Relaxed structures: K3Rb2AuO2Te

In K3Rb2AuO2Te, every Rb atom was replaced by Na, Cs or Tl. Each began in the structure of K3Rb2AuO2Te, and the atoms and the lattice relaxed within its symmetry.

K3Rb2AuO2Te (P-4m2), relaxed in LDA (GPAW):
{"group": "P-4m2", "cell": {"a": 5.389, "c": 9.017}, "sites": [["Au", "1d", 0, 0, 0.5], ["K", "1a", 0, 0, 0], ["K", "2g", 0, 0.5, 0.7438], ["O", "2e", 0, 0, 0.2786], ["Rb", "2g", 0, 0.5, 0.2636], ["Te", "1b", 0.5, 0.5, 0]]}

K3Rb2AuO2Te (P-4m2), relaxed in r2SCAN+D3(BJ)-ATM (our DFT code):
{"group": "P-4m2", "cell": {"a": 5.505, "c": 9.19}, "sites": [["Au", "1d", 0, 0, 0.5], ["K", "1a", 0, 0, 0], ["K", "2g", 0, 0.5, 0.742], ["O", "2e", 0, 0, 0.2822], ["Rb", "2g", 0, 0.5, 0.2659], ["Te", "1b", 0.5, 0.5, 0]]}

K3Rb2AuO2Te (P-4m2), relaxed in TM (VASP):
{"group": "P-4m2", "cell": {"a": 5.511, "c": 9.207}, "sites": [["Au", "1d", 0, 0, 0.5], ["K", "1a", 0, 0, 0], ["K", "2g", 0, 0.5, 0.7415], ["O", "2e", 0, 0, 0.2813], ["Rb", "2g", 0, 0.5, 0.2657], ["Te", "1b", 0.5, 0.5, 0]]}

K3Na2AuO2Te (P-4m2), relaxed in PBEsol (our DFT code):
{"group": "P-4m2", "cell": {"a": 5.102, "c": 9.105}, "sites": [["Au", "1d", 0, 0, 0.5], ["K", "1a", 0, 0, 0], ["K", "2g", 0, 0.5, 0.733], ["Na", "2g", 0, 0.5, 0.2459], ["O", "2e", 0, 0, 0.2813], ["Te", "1b", 0.5, 0.5, 0]]}

K3Na2AuO2Te (P-4m2), relaxed in r2SCAN (our DFT code):
{"group": "P-4m2", "cell": {"a": 5.127, "c": 9.167}, "sites": [["Au", "1d", 0, 0, 0.5], ["K", "1a", 0, 0, 0], ["K", "2g", 0, 0.5, 0.7319], ["Na", "2g", 0, 0.5, 0.2451], ["O", "2e", 0, 0, 0.2817], ["Te", "1b", 0.5, 0.5, 0]]}

K3Na2AuO2Te (P-4m2), relaxed in LDA (GPAW):
{"group": "P-4m2", "cell": {"a": 4.996, "c": 8.983}, "sites": [["Au", "1d", 0, 0, 0.5], ["K", "1a", 0, 0, 0], ["K", "2g", 0, 0.5, 0.7345], ["Na", "2g", 0, 0.5, 0.2438], ["O", "2e", 0, 0, 0.2781], ["Te", "1b", 0.5, 0.5, 0]]}

K3Na2AuO2Te (P-4m2), relaxed in r2SCAN+D3(BJ)-ATM (our DFT code):
{"group": "P-4m2", "cell": {"a": 5.089, "c": 9.13}, "sites": [["Au", "1d", 0, 0, 0.5], ["K", "1a", 0, 0, 0], ["K", "2g", 0, 0.5, 0.732], ["Na", "2g", 0, 0.5, 0.2451], ["O", "2e", 0, 0, 0.2812], ["Te", "1b", 0.5, 0.5, 0]]}

K3Na2AuO2Te (P-4m2), relaxed in TM (VASP):
{"group": "P-4m2", "cell": {"a": 5.104, "c": 9.123}, "sites": [["Au", "1d", 0, 0, 0.5], ["K", "1a", 0, 0, 0], ["K", "2g", 0, 0.5, 0.727], ["Na", "2g", 0, 0.5, 0.234], ["O", "2e", 0, 0, 0.2795], ["Te", "1b", 0.5, 0.5, 0]]}

Cs2K3AuO2Te (P-4m2), relaxed in PBEsol (our DFT code):
{"group": "P-4m2", "cell": {"a": 5.696, "c": 9.127}, "sites": [["Au", "1d", 0, 0, 0.5], ["Cs", "2g", 0, 0.5, 0.2724], ["K", "1a", 0, 0, 0], ["K", "2g", 0, 0.5, 0.7471], ["O", "2e", 0, 0, 0.2811], ["Te", "1b", 0.5, 0.5, 0]]}

Cs2K3AuO2Te (P-4m2), relaxed in r2SCAN (our DFT code):
{"group": "P-4m2", "cell": {"a": 5.757, "c": 9.214}, "sites": [["Au", "1d", 0, 0, 0.5], ["Cs", "2g", 0, 0.5, 0.2738], ["K", "1a", 0, 0, 0], ["K", "2g", 0, 0.5, 0.7468], ["O", "2e", 0, 0, 0.2819], ["Te", "1b", 0.5, 0.5, 0]]}

Cs2K3AuO2Te (P-4m2), relaxed in LDA (GPAW):
{"group": "P-4m2", "cell": {"a": 5.59, "c": 8.992}, "sites": [["Au", "1d", 0, 0, 0.5], ["Cs", "2g", 0, 0.5, 0.2722], ["K", "1a", 0, 0, 0], ["K", "2g", 0, 0.5, 0.7483], ["O", "2e", 0, 0, 0.2776], ["Te", "1b", 0.5, 0.5, 0]]}

Cs2K3AuO2Te (P-4m2), relaxed in r2SCAN+D3(BJ)-ATM (our DFT code):
{"group": "P-4m2", "cell": {"a": 5.714, "c": 9.179}, "sites": [["Au", "1d", 0, 0, 0.5], ["Cs", "2g", 0, 0.5, 0.2744], ["K", "1a", 0, 0, 0], ["K", "2g", 0, 0.5, 0.7466], ["O", "2e", 0, 0, 0.2814], ["Te", "1b", 0.5, 0.5, 0]]}

Cs2K3AuO2Te (P-4m2), relaxed in TM (VASP):
{"group": "P-4m2", "cell": {"a": 5.71, "c": 9.198}, "sites": [["Au", "1d", 0, 0, 0.5], ["Cs", "2g", 0, 0.5, 0.2732], ["K", "1a", 0, 0, 0], ["K", "2g", 0, 0.5, 0.7452], ["O", "2e", 0, 0, 0.2807], ["Te", "1b", 0.5, 0.5, 0]]}

K3Tl2AuO2Te (P-4m2), unstable to distortion according to a learned potential, relaxed in PBEsol (our DFT code):
{"group": "P-4m2", "cell": {"a": 5.32, "c": 9.023}, "sites": [["Au", "1d", 0, 0, 0.5], ["K", "1a", 0, 0, 0], ["K", "2g", 0, 0.5, 0.7229], ["O", "2e", 0, 0, 0.2789], ["Te", "1b", 0.5, 0.5, 0], ["Tl", "2g", 0, 0.5, 0.2602]]}

K3Tl2AuO2Te (P-4m2), unstable to distortion according to a learned potential, relaxed in r2SCAN (our DFT code):
{"group": "P-4m2", "cell": {"a": 5.363, "c": 9.109}, "sites": [["Au", "1d", 0, 0, 0.5], ["K", "1a", 0, 0, 0], ["K", "2g", 0, 0.5, 0.7239], ["O", "2e", 0, 0, 0.2797], ["Te", "1b", 0.5, 0.5, 0], ["Tl", "2g", 0, 0.5, 0.2636]]}

K3Tl2AuO2Te (P-4m2), unstable to distortion according to a learned potential, relaxed in LDA (GPAW):
{"group": "P-4m2", "cell": {"a": 5.193, "c": 8.889}, "sites": [["Au", "1d", 0, 0, 0.5], ["K", "1a", 0, 0, 0], ["K", "2g", 0, 0.5, 0.7228], ["O", "2e", 0, 0, 0.2748], ["Te", "1b", 0.5, 0.5, 0], ["Tl", "2g", 0, 0.5, 0.264]]}

K3Tl2AuO2Te (P-4m2), unstable to distortion according to a learned potential, relaxed in r2SCAN+D3(BJ)-ATM (our DFT code):
{"group": "P-4m2", "cell": {"a": 5.324, "c": 9.063}, "sites": [["Au", "1d", 0, 0, 0.5], ["K", "1a", 0, 0, 0], ["K", "2g", 0, 0.5, 0.7239], ["O", "2e", 0, 0, 0.2788], ["Te", "1b", 0.5, 0.5, 0], ["Tl", "2g", 0, 0.5, 0.2654]]}

K3Tl2AuO2Te (P-4m2), unstable to distortion according to a learned potential, relaxed in TM (VASP):
{"group": "P-4m2", "cell": {"a": 5.295, "c": 9.071}, "sites": [["Au", "1d", 0, 0, 0.5], ["K", "1a", 0, 0, 0], ["K", "2g", 0, 0.5, 0.724], ["O", "2e", 0, 0, 0.2777], ["Te", "1b", 0.5, 0.5, 0], ["Tl", "2g", 0, 0.5, 0.2721]]}

Cs2K3AuO2Te (P-4m2), held on the lattice of K3Rb2AuO2Te, relaxed in HSE06 (our DFT code):
{"group": "P-4m2", "cell": {"a": 5.563, "c": 9.269}, "sites": [["Au", "1d", 0, 0, 0.5], ["Cs", "2g", 0, 0.5, 0.2721], ["K", "1a", 0, 0, 0], ["K", "2g", 0, 0.5, 0.7469], ["O", "2e", 0, 0, 0.2845], ["Te", "1b", 0.5, 0.5, 0]]}

Cs2K3AuO2Te (P-4m2), held on the lattice of K3Rb2AuO2Te, relaxed in PBEsol (our DFT code):
{"group": "P-4m2", "cell": {"a": 5.506, "c": 9.146}, "sites": [["Au", "1d", 0, 0, 0.5], ["Cs", "2g", 0, 0.5, 0.2731], ["K", "1a", 0, 0, 0], ["K", "2g", 0, 0.5, 0.745], ["O", "2e", 0, 0, 0.282], ["Te", "1b", 0.5, 0.5, 0]]}

Cs2K3AuO2Te (P-4m2), held on the lattice of K3Rb2AuO2Te, relaxed in r2SCAN (our DFT code):
{"group": "P-4m2", "cell": {"a": 5.546, "c": 9.226}, "sites": [["Au", "1d", 0, 0, 0.5], ["Cs", "2g", 0, 0.5, 0.2744], ["K", "1a", 0, 0, 0], ["K", "2g", 0, 0.5, 0.7446], ["O", "2e", 0, 0, 0.2827], ["Te", "1b", 0.5, 0.5, 0]]}

Cs2K3AuO2Te (P-4m2), held on the lattice of K3Rb2AuO2Te, relaxed in LDA (GPAW):
{"group": "P-4m2", "cell": {"a": 5.389, "c": 9.017}, "sites": [["Au", "1d", 0, 0, 0.5], ["Cs", "2g", 0, 0.5, 0.2735], ["K", "1a", 0, 0, 0], ["K", "2g", 0, 0.5, 0.7462], ["O", "2e", 0, 0, 0.2784], ["Te", "1b", 0.5, 0.5, 0]]}

Cs2K3AuO2Te (P-4m2), held on the lattice of K3Rb2AuO2Te, relaxed in r2SCAN+D3(BJ)-ATM (our DFT code):
{"group": "P-4m2", "cell": {"a": 5.505, "c": 9.19}, "sites": [["Au", "1d", 0, 0, 0.5], ["Cs", "2g", 0, 0.5, 0.2751], ["K", "1a", 0, 0, 0], ["K", "2g", 0, 0.5, 0.7445], ["O", "2e", 0, 0, 0.2821], ["Te", "1b", 0.5, 0.5, 0]]}

Cs2K3AuO2Te (P-4m2), held on the lattice of K3Rb2AuO2Te, relaxed in TM (VASP):
{"group": "P-4m2", "cell": {"a": 5.511, "c": 9.206}, "sites": [["Au", "1d", 0, 0, 0.5], ["Cs", "2g", 0, 0.5, 0.2734], ["K", "1a", 0, 0, 0], ["K", "2g", 0, 0.5, 0.7431], ["O", "2e", 0, 0, 0.2814], ["Te", "1b", 0.5, 0.5, 0]]}
